NbMo2ReS8 (Pmm2)

This crystal was built from NbW2ReS8 (Pmm2; itself made from WS2 by substitution) by replacing W by Mo.

How was it computed?
The geometry is from r2SCAN+D3(BJ) (VASP, 450 eV cutoff) under symmetry constraints. Single-point runs followed with LDA+SOC (GPAW). Values from rev-vdW-DF2 (VASP) follow a separate relaxation.

Computing times, on virtual CPUs of a shared Intel Xeon server
Method | k-points | One run
r2SCAN+D3(BJ) (VASP) | 9×3×5 | not given
r2SCAN+D3(BJ) (GPAW) | 9×3×5 | 2.6 min on 8 CPUs
rev-vdW-DF2 (VASP) | 9×3×5 | not given
LDA+SOC (GPAW) | 9×3×5 | 1.8 min on 6 CPUs
One run is the wall time to compute the 12-atom cell from scratch, at fixed geometry with those k-points, plus any analysis of its bands, orbitals and charges, which differs between methods.

The formation energy's elemental references include the S8 molecule. The density of states is a broadened average over interpolated bands, and can be 20% or more from the value at the Fermi level itself.

Where are the atoms?
data_NbMo2ReS8
_symmetry_space_group_name_H-M 'Pmm2'
_symmetry_Int_Tables_number 25
_cell_length_a 3.235
_cell_length_b 11.944
_cell_length_c 5.56
_cell_angle_alpha 90
_cell_angle_beta 90
_cell_angle_gamma 90
loop_
_atom_site_label
_atom_site_fract_x
_atom_site_fract_y
_atom_site_fract_z
S1 0 0.1311 0.1642
S2 0.5 0.375 0.3283
S3 0.5 0.1289 0.6729
S4 0 0.3713 0.8343
Nb1 0.5 0 0.3324
Mo1 0.5 0.5 0.6707
Mo2 0 0 0.8364
Re1 0 0.5 0.161

What does the calculation predict?
Formation energy (eV/atom): r2SCAN+D3(BJ) gives −0.968, rev-vdW-DF2 gives −0.945
Volume per atom (Å³): r2SCAN+D3(BJ) gives 17.90, rev-vdW-DF2 gives 17.79
Density of states within 0.4 eV of E_F (states/eV per atom): r2SCAN+D3(BJ) gives 0.36, rev-vdW-DF2 gives 0.41, LDA+SOC gives 0.40

It has no band gap in r2SCAN+D3(BJ), and the states at the Fermi level are mainly Re d and Mo d. The tight-binding model GFN1-xTB has no result, as it relaxes the crystal to another structure.